Relaxed structures: Ni

One point defect at a time was put into pure Ni: Ni vacancy (site 1 of 2); Ni interstitial; H interstitial. The perfect cell has 27 atoms. Its lattice was held, and the atoms relaxed.

Ni (R-3m), spin-polarized, relaxed in r2SCAN:
{"group": "R-3m", "cell": {"a": 2.456, "c": 18.175}, "sites": [["Ni", "3a", 0, 0, 0], ["Ni", "6c", 0, 0, 0.2226]]}

A neutral Ni vacancy (site 1 of 2) in Ni (R-3m), 27-atom cell, spin-polarized, relaxed in r2SCAN:
{"group": "C2/m", "cell": {"a": 12.2, "b": 7.369, "c": 8.3, "beta": 130.21}, "sites": [["Ni", "4g", 0, 0.3293, 0], ["Ni", "4i", 0.0357, 0, 0.7438], ["Ni", "4i", 0.1309, 0.5, 0.5938], ["Ni", "4i", 0.1668, 0.5, 0.3333], ["Ni", "4i", 0.2042, 0.5, 0.0744], ["Ni", "8j", 0.0367, 0.3325, 0.7421], ["Ni", "8j", 0.1304, 0.1658, 0.5932], ["Ni", "8j", 0.1647, 0.1647, 0.3294], ["Ni", "8j", 0.2017, 0.1659, 0.074]]}

A neutral Ni vacancy (site 1 of 2) in Ni (R-3m), 27-atom cell, spin-polarized, relaxed in PBEsol (doubtful: it relaxed to a cell whose proportions differ from the given one's by over 8%):
{"group": "C2/m", "cell": {"a": 12.12, "b": 7.341, "c": 8.256, "beta": 130.11}, "sites": [["Ni", "4g", 0, 0.3298, 0], ["Ni", "4i", 0.0363, 0, 0.7445], ["Ni", "4i", 0.1308, 0.5, 0.5933], ["Ni", "4i", 0.1666, 0.5, 0.3332], ["Ni", "4i", 0.2041, 0.5, 0.0742], ["Ni", "8j", 0.037, 0.3326, 0.7419], ["Ni", "8j", 0.1302, 0.1663, 0.5925], ["Ni", "8j", 0.1646, 0.1648, 0.3295], ["Ni", "8j", 0.2012, 0.1651, 0.0735]]}

A neutral Ni interstitial in Ni (R-3m), 27-atom cell, spin-polarized, relaxed in r2SCAN (doubtful: the result may have an error that comes from the set-up or the analysis):
{"group": "P-1", "cell": {"a": 7.126, "b": 7.126, "c": 7.369, "alpha": 99.92, "beta": 110.16, "gamma": 117.73}, "sites": [["Ni", "2i", 0.0007, 0.5028, 0.6859], ["Ni", "2i", 0.0317, 0.8649, 0.07], ["Ni", "2i", 0.0373, 0.8733, 0.4107], ["Ni", "2i", 0.0391, 0.8757, 0.7461], ["Ni", "2i", 0.1693, 0.5366, 0.0664], ["Ni", "2i", 0.2654, 0.4555, 0.5792], ["Ni", "2i", 0.3122, 0.4426, 0.8908], ["Ni", "2i", 0.3216, 0.8228, 0.6628], ["Ni", "2i", 0.3369, 0.8447, 0.346], ["Ni", "2i", 0.3392, 0.8513, 0.0023], ["Ni", "2i", 0.3463, 0.4616, 0.3097], ["Ni", "2i", 0.3643, 0.1826, 0.4015], ["Ni", "2i", 0.3727, 0.2041, 0.0759], ["Ni", "2i", 0.3796, 0.1934, 0.7364]]}

A neutral Ni interstitial in Ni (R-3m), 27-atom cell, spin-polarized, relaxed in PBEsol (doubtful: it relaxed to a cell whose proportions differ from the given one's by over 8%):
{"group": "P-1", "cell": {"a": 7.085, "b": 7.085, "c": 7.341, "alpha": 99.94, "beta": 110.2, "gamma": 117.59}, "sites": [["Ni", "2i", 0.0003, 0.5029, 0.6862], ["Ni", "2i", 0.0307, 0.864, 0.0694], ["Ni", "2i", 0.0378, 0.8737, 0.4112], ["Ni", "2i", 0.0388, 0.8763, 0.7458], ["Ni", "2i", 0.1708, 0.5393, 0.0661], ["Ni", "2i", 0.266, 0.4547, 0.5789], ["Ni", "2i", 0.3114, 0.4403, 0.8905], ["Ni", "2i", 0.3208, 0.8217, 0.663], ["Ni", "2i", 0.3357, 0.8446, 0.3471], ["Ni", "2i", 0.3389, 0.8522, 0.0011], ["Ni", "2i", 0.3457, 0.4614, 0.3084], ["Ni", "2i", 0.3644, 0.1836, 0.4009], ["Ni", "2i", 0.3735, 0.2056, 0.0766], ["Ni", "2i", 0.3809, 0.193, 0.7359]]}

A neutral H interstitial in Ni (R-3m), 27-atom cell, spin-polarized, relaxed in r2SCAN:
{"group": "C2/m", "cell": {"a": 12.2, "b": 7.369, "c": 8.3, "beta": 130.21}, "sites": [["H", "2c", 0, 0, 0.5], ["Ni", "2a", 0, 0, 0], ["Ni", "4g", 0, 0.3331, 0], ["Ni", "4i", 0.0375, 0, 0.7458], ["Ni", "4i", 0.13, 0.5, 0.5923], ["Ni", "4i", 0.1662, 0.5, 0.3333], ["Ni", "4i", 0.2019, 0.5, 0.0727], ["Ni", "8j", 0.0367, 0.3345, 0.7417], ["Ni", "8j", 0.1327, 0.1701, 0.5945], ["Ni", "8j", 0.1665, 0.1666, 0.3329], ["Ni", "8j", 0.2032, 0.1668, 0.0741]]}

A neutral H interstitial in Ni (R-3m), 27-atom cell, spin-polarized, relaxed in PBEsol (doubtful: it relaxed to a cell whose proportions differ from the given one's by over 8%):
{"group": "C2/m", "cell": {"a": 12.12, "b": 7.341, "c": 8.256, "beta": 130.11}, "sites": [["H", "2c", 0, 0, 0.5], ["Ni", "2a", 0, 0, 0], ["Ni", "4g", 0, 0.3329, 0], ["Ni", "4i", 0.0378, 0, 0.7457], ["Ni", "4i", 0.1297, 0.5, 0.5923], ["Ni", "4i", 0.1661, 0.5, 0.3334], ["Ni", "4i", 0.2022, 0.5, 0.0731], ["Ni", "8j", 0.0369, 0.3342, 0.7418], ["Ni", "8j", 0.1325, 0.1699, 0.5941], ["Ni", "8j", 0.1665, 0.1665, 0.3329], ["Ni", "8j", 0.2035, 0.1668, 0.0741]]}
